Relaxed structures: Sc2InAl2N5

In Sc2InAl2N5, every Sc atom was replaced by Ga or Y. Each began in the structure of Sc2InAl2N5, and the atoms and the lattice relaxed within its symmetry.

Y2InAl2N5 (R3m), held on the lattice of Sc2InAl2N5, relaxed in PBEsol:
{"group": "R3m", "cell": {"a": 3.077, "c": 37.701}, "sites": [["Al", "3a", 0, 0, 0.2054], ["Al", "3a", 0, 0, 0.5966], ["In", "3a", 0, 0, 0.9937], ["N", "3a", 0, 0, 0.1023], ["N", "3a", 0, 0, 0.2905], ["N", "3a", 0, 0, 0.5107], ["N", "3a", 0, 0, 0.6949], ["N", "3a", 0, 0, 0.9007], ["Y", "3a", 0, 0, 0.3982], ["Y", "3a", 0, 0, 0.807]]}
